Triclinic Na3Y3Se2S4 from first principles

This crystal was derived from NaYS2 (R-3m) by replacing 33.3% of the S by Se in an ordered pattern.

We optimised the atoms and lattice with plane-wave r2SCAN in our DFT code, keeping the symmetry. We then ran the hybrid HSE06@PBE (GPAW) on the result. For comparison we relaxed it with PBEsol (our DFT code).

Computing times, on virtual CPUs of a shared Intel Xeon (Granite Rapids) server
Method | k-points | One run
r2SCAN (our DFT code) | 4×4×4 | 3 min on 1 CPU
PBEsol (our DFT code) | 4×4×4 | 1.9 min on 1 CPU
TPSS (VASP) | 4×4×4 | not given
HSE06@PBE (GPAW) | 2×2×2 | not given
One run is the wall time to compute the 12-atom cell from scratch, at fixed geometry with those k-points, plus any analysis of its bands, orbitals and charges, which differs between methods.

The formation energy's elemental references include the S8 molecule.

Triclinic, P-1 (No. 2), with a = 6.974 Å, b = 6.976 Å, c = 7.118 Å, α = 71.0°, β = 80.6°, γ = 60.0°
Na 1a (0, 0, 0), 2i (0.676, 0.675, 0.000)
S 2i (0.001, 0.758, 0.723), 2i (0.333, 0.095, 0.723)
Se 2i (0.336, 0.580, 0.259)
Y 1g (0, 1/2, 1/2), 2i (0.671, 0.158, 0.499)

Na has 4 S at 2.90 to 3.00 and 2 Se at 2.92 to 2.98 Å; Y has 4 S at 2.74 to 2.76 and 2 Se at 2.85 to 2.87 Å.

At 0 K, r2SCAN finds no imaginary vibration at the zone centre. Its r2SCAN energy of mixing from NaYS2 and NaYSe2 in the R-3m structure is +5 meV/atom.

Property | r2SCAN | HSE06@PBE | PBEsol
Band gap (eV) | 2.55 | 3.17 | 1.99
Formation energy (eV/atom) | −2.113 | n/a | −1.839
Volume per atom (Å³) | 23.64 | n/a | 23.03
Mean static permittivity | 12.6 | n/a | 13.7
Bulk modulus (GPa) | n/a | n/a | 46
Harmonic-mean hole mass (m_e) | 0.59 | n/a | 0.52

In r2SCAN the gap is indirect; the valence edge is mainly S p and Se p; the conduction edge is mainly Y d.